Computed properties of VW2N3 (Amm2)

VW2N3 was built from NbW2N3 (Amm2; itself made from WN by substitution) by replacing Nb by V.

Structure relaxed by r2SCAN in the program VASP. Relaxed separately: PBE (Quantum ESPRESSO) and the machine-learned potential PET-OMat-S.

Computing times, on virtual CPUs of a shared server
Method | k-points | One run
r2SCAN (VASP) | 13×14×13 | not given
PBE (Quantum ESPRESSO) | 13×14×13 | 2.4 min on 8 CPUs
PET-OMat-S | n/a | under 1 s on 1 CPU
One run is the wall time to compute the 6-atom cell from scratch, at fixed geometry with those k-points, plus any analysis of its bands, orbitals and charges, which differs between methods.

The density of states is a broadened average over interpolated bands, and can be 20% or more from the value at the Fermi level itself.

Formation energy (eV/atom): r2SCAN gives −0.608, PBE gives −0.485, PET-OMat-S gives −0.588
Volume per atom (Å³): r2SCAN gives 9.72, PBE gives 9.81, PET-OMat-S gives 9.83
Bulk modulus (GPa): PET-OMat-S gives 360
Density of states at E_F (states/eV per atom): r2SCAN gives 0.49, PBE gives 0.51

It has no band gap in r2SCAN, and the states at the Fermi level are mainly W d and V d.

At 0 K, PET-OMat-S finds no imaginary vibration in a supercell of 24 atoms.

data_VW2N3
_symmetry_space_group_name_H-M 'Amm2'
_symmetry_Int_Tables_number 38
_cell_length_a 2.804
_cell_length_b 2.838
_cell_length_c 14.66
_cell_angle_alpha 90
_cell_angle_beta 90
_cell_angle_gamma 90
loop_
_atom_site_label
_atom_site_fract_x
_atom_site_fract_y
_atom_site_fract_z
N1 0 0 0.5589
N2 0 0 0.2205
N3 0 0 0.8881
V1 0.5 0 0.6677
W1 0.5 0 0.0023
W2 0.5 0 0.3292